Computed properties of PbSnSiN4 (Pm)

PbSnSiN4 was built from GeSi2N4 (Pm; itself made from Si3N4 by substitution) by replacing 50% of the Si by Sn in an ordered pattern, then replacing Ge by Pb.

Method
The geometry is from PBE (420 eV cutoff) under symmetry constraints. Single-point runs followed with the hybrid HSE06. Values from the machine-learned potential SevenNet-l3i5 follow a separate relaxation.

Computing times, on virtual CPUs of a shared Intel Xeon (Granite Rapids) server
Method | k-points | One run
PBE | 4×8×4 | 3 min on 1 CPU
r2SCAN | 4×8×4 | 1.9 min on 1 CPU
HSE06 | 2×4×2 | 6.8 min on 1 CPU
SevenNet-l3i5 | n/a | 1 s on 1 CPU
One run is the wall time to compute the 14-atom cell from scratch, at fixed geometry with those k-points, plus any analysis of its bands, orbitals and charges, which differs between methods.

An atom moved by 0.8 Å as the cell relaxed, so its bonds may not be those that it was built with. A machine-learned potential finds that this structure, once disturbed, distorts and gains at least 13 meV per atom. Spin-orbit coupling is left out of the properties listed below, though the crystal holds Pb.

Structure
Monoclinic, Pm (No. 6), with a = 8.323 Å, b = 3.295 Å, c = 8.583 Å, β = 117.8°
N 1a (0.328, 0, 0.700), 1b (0.685, 1/2, 0.339), 1a (0.023, 0, 0.234), 1b (0.397, 1/2, 0.400), 1b (0.612, 1/2, 0.947), 1a (0.244, 0, 0.988), 1b (0.033, 1/2, 0.690), 1a (0.686, 0, 0.714)
Sn 1a (0.280, 0, 0.443), 1b (0.740, 1/2, 0.601)
Si 1a (0.152, 0, 0.760), 1a (0.563, 0, 0.832)
Pb 1b (0.404, 1/2, 0.139), 1b (0.854, 1/2, 0.214)

Stability
At 0 K, PBE finds it unstable, with imaginary vibration at the zone centre (down to 160i cm⁻¹). In PBE it is unstable against its elements.

Properties
Method | Band gap (eV) | Formation energy (eV/atom) | Volume per atom (Å³) | Highest TO phonon at Γ (cm⁻¹)
PBE | 0.00 | 0.288 | 14.87 | 905
HSE06 | 0.95 | n/a | n/a | n/a
SevenNet-l3i5 | n/a | 0.227 | 15.05 | 895

It has no band gap in PBE.